Relaxed structures: NbO

In NbO, every Nb atom was replaced by Ti or Sb. Each began in the structure of NbO, and the atoms and the lattice relaxed within its symmetry.

NbO (Pm-3m), relaxed in LDA (VASP):
{"group": "Pm-3m", "cell": {"a": 4.197}, "sites": [["Nb", "3c", 0, 0.5, 0.5], ["O", "3d", 0, 0, 0.5]]}

TiO (Pm-3m), relaxed in PBE (Quantum ESPRESSO):
{"group": "Pm-3m", "cell": {"a": 4.081}, "sites": [["O", "3d", 0, 0, 0.5], ["Ti", "3c", 0, 0.5, 0.5]]}

TiO (Pm-3m), relaxed in r2SCAN+rVV10 (VASP):
{"group": "Pm-3m", "cell": {"a": 4.055}, "sites": [["O", "3d", 0, 0, 0.5], ["Ti", "3c", 0, 0.5, 0.5]]}

TiO (Pm-3m), relaxed in AM05 (SIESTA):
{"group": "Pm-3m", "cell": {"a": 4.041}, "sites": [["O", "3d", 0, 0, 0.5], ["Ti", "3c", 0, 0.5, 0.5]]}

SbO (Pm-3m), unstable to distortion according to a learned potential, relaxed in PBE (Quantum ESPRESSO):
{"group": "Pm-3m", "cell": {"a": 4.688}, "sites": [["O", "3d", 0, 0, 0.5], ["Sb", "3c", 0, 0.5, 0.5]]}

SbO (Pm-3m), unstable to distortion according to a learned potential, relaxed in LDA (VASP):
{"group": "Pm-3m", "cell": {"a": 4.583}, "sites": [["O", "3d", 0, 0, 0.5], ["Sb", "3c", 0, 0.5, 0.5]]}

SbO (Pm-3m), unstable to distortion according to a learned potential, relaxed in AM05 (SIESTA):
{"group": "Pm-3m", "cell": {"a": 4.672}, "sites": [["O", "3d", 0, 0, 0.5], ["Sb", "3c", 0, 0.5, 0.5]]}
